Relaxed structures: NiTa2O6

In NiTa2O6, every Ni atom was replaced by Pd or Pt. Each began in the structure of NiTa2O6, and the atoms and the lattice relaxed within its symmetry.

NiTa2O6 (P42/mnm), spin-polarized, relaxed in r2SCAN (VASP):
{"group": "P4_2/mnm", "cell": {"a": 4.731, "c": 9.103}, "sites": [["Ni", "2a", 0, 0, 0], ["O", "4f", 0.1912, 0.8088, 0.5], ["O", "8j", 0.2024, 0.7976, 0.1735], ["Ta", "4e", 0, 0, 0.3313]]}

PdTa2O6 (P42/mnm), relaxed in PBEsol (VASP):
{"group": "P4_2/mnm", "cell": {"a": 4.814, "c": 9.212}, "sites": [["O", "4f", 0.1858, 0.8142, 0.5], ["O", "8j", 0.2102, 0.7898, 0.1823], ["Pd", "2a", 0, 0, 0], ["Ta", "4e", 0, 0, 0.3311]]}

PtTa2O6 (P42/mnm), relaxed in PBEsol (VASP):
{"group": "P4_2/mnm", "cell": {"a": 4.831, "c": 9.172}, "sites": [["O", "4f", 0.1877, 0.8123, 0.5], ["O", "8j", 0.2113, 0.7887, 0.1812], ["Pt", "2a", 0, 0, 0], ["Ta", "4e", 0, 0, 0.3317]]}

PdTa2O6 (P42/mnm), held on the lattice of NiTa2O6, relaxed in r2SCAN (VASP):
{"group": "P4_2/mnm", "cell": {"a": 4.731, "c": 9.103}, "sites": [["O", "4f", 0.1891, 0.8109, 0.5], ["O", "8j", 0.2097, 0.7903, 0.181], ["Pd", "2a", 0, 0, 0], ["Ta", "4e", 0, 0, 0.3321]]}

PdTa2O6 (P42/mnm), held on the lattice of NiTa2O6, relaxed in PBEsol (VASP):
{"group": "P4_2/mnm", "cell": {"a": 4.729, "c": 9.012}, "sites": [["O", "4f", 0.1909, 0.8091, 0.5], ["O", "8j", 0.2092, 0.7908, 0.179], ["Pd", "2a", 0, 0, 0], ["Ta", "4e", 0, 0, 0.3322]]}
